Crystal record: BaV2F6 (P-31m)

The starting structure is a calculated one from the Alexandria database (agm005676564).

HSE06: hybrid DFT, gave the structure
r2SCAN: meta-GGA DFT, relaxed for itself
SevenNet-l3i5: machine-learned potential, relaxed for itself
HISS: hybrid DFT, at the HSE06 geometry

Computing times, on virtual CPUs of a shared Intel Xeon server
Method | k-points | One run
HSE06 | 6×6×5 | 91 s on 6 CPUs
r2SCAN | 6×6×5 | 88 s on 2 CPUs
r2SCAN (second run) | 6×6×5 | 72 s on 1 CPU
HISS | 3×3×3 | 2.3 min on 1 CPU
SevenNet-l3i5 | n/a | under 1 s on 1 CPU
PBEsol+DMFT (w2dynamics) | 6×8×8 | not given
One run is the wall time to compute the 9-atom cell from scratch, at fixed geometry with those k-points, plus any analysis of its bands, orbitals and charges, which differs between methods. DMFT's k-points and times are for primitive cells, which can have fewer atoms, and one run covers its bands and all the iterations of its loop.

HISS is a doubly range-separated hybrid on PBE, with exact exchange only at middle range. Bulk BaV2F6 was computed with parallel spins. At its relaxed geometry under PBEsol, the lower of two antiparallel starts ends about 20 meV per magnetic atom lower, so the moment, gap and stability given are not the ground state's.

Band gap (eV): HSE06 gives 3.06, r2SCAN gives 1.50, HISS gives 4.19
Formation energy (eV/atom): HSE06 gives −3.504, r2SCAN gives −3.400
Spin moment per atom (μB): HSE06 gives 0.67, r2SCAN gives 0.67, HISS gives 0.67
Volume per atom (Å³): HSE06 gives 16.37, r2SCAN gives 16.22, SevenNet-l3i5 gives 17.28
Bulk modulus (GPa): SevenNet-l3i5 gives 62
Harmonic-mean electron mass (m_e): r2SCAN gives 0.554

Dynamical mean-field theory (PBEsol+DMFT in w2dynamics; U = 5.8 eV and J = 0.64 eV on V d; a static U of 12 eV on F p) describes the paramagnet at 600 K. Such results depend on U and J, and a gap is typically 0.6 eV off. The paramagnet is an insulator, whose gap is set by a wide band with few states. It has a gap of about 4.5 eV and unscreened d moments of up to 3.0 μB.

At 0 K, SevenNet-l3i5 finds no imaginary vibration in a supercell of 72 atoms.

The crystal is trigonal (P-31m). Its primitive cell in POSCAR format:
BaV2F6
1.0
5.5466 0 0
-2.7733 4.8035 0
0 0 5.5307
F V Ba
6 2 1
Direct
0.3654 0 0.2979
0.6346 0 0.7021
0 0.3654 0.2979
0 0.6346 0.7021
0.6346 0.6346 0.2979
0.3654 0.3654 0.7021
0.3333 0.6667 0.5
0.6667 0.3333 0.5
0 0 0

Ba has 6 F at 2.61 Å; V has 6 F at 2.09 Å.